Ru4AlGa3 (Im-3m)

This crystal was modelled from RuAl (Pm-3m) by replacing 75% of the Al by Ga in an ordered pattern.

We optimised the atoms and lattice with plane-wave r2SCAN in VASP, keeping the symmetry. For comparison we relaxed it with PBEsol (VASP).

Computing times, on virtual CPUs of a shared Intel Xeon server
Method | k-points | One run
r2SCAN (VASP) | 10×10×10 | 3.9 min on 1 CPU
PBEsol (VASP) | 10×10×10 | 1.6 min on 1 CPU
One run is the wall time to compute the 8-atom cell from scratch, at fixed geometry with those k-points, plus any analysis of its bands, orbitals and charges, which differs between methods.

The thermal expansion is from quasi-harmonic theory to first order, for the perfect crystal. Against 74 measured crystals, r2SCAN's mean coefficient was typically 10% off, and one time in ten 30% or more. PBEsol's was no worse, at 9% and 21%. The phonons were computed in supercells, with k-meshes of their own and a smearing of 0.3 eV. The learned potential's expansion is only a rough guide: typically 10% off PBEsol's, and at times a third or more. A metal's electrons add a small part, which the learned potential leaves out. The heat capacity is that of harmonic phonons and any free electrons at the static lattice, with the work of expansion. Against 65 measured crystals, the heat capacity in r2SCAN or PBEsol was typically 1.5% off, and one time in ten 5% or more.

The crystal is cubic (Im-3m). Its primitive cell in fractional coordinates:
a, b, c = 5.188, 5.188, 5.188 Å; α, β, γ = 109.47°, 109.47°, 109.47°
Ga 0.5 0 0
Ga 0.5 0.5 0.5
Ga 0 0 0.5
Al 0 0.5 0
Ru 0 0 0
Ru 0 0.5 0.5
Ru 0.5 0 0.5
Ru 0.5 0.5 0

Property | Method and value
Formation energy (eV/atom) | r2SCAN gives −0.431, PBEsol gives −0.388
Volume per atom (Å³) | r2SCAN gives 13.44, PBEsol gives 13.31
Mean linear thermal expansion coefficient at 300 K (10⁻⁶/K) | r2SCAN gives 9.43, PBEsol gives 9.62
Heat capacity at constant pressure at 300 K (J/(K·mol of atoms)) | r2SCAN gives 24.1, PBEsol gives 24.2

It has no band gap in r2SCAN, and the states at the Fermi level are mainly Ru d.

At 0 K, r2SCAN finds no imaginary vibration at the zone centre. Its r2SCAN energy of mixing from RuAl and RuGa in the Pm-3m structure is −4 meV/atom.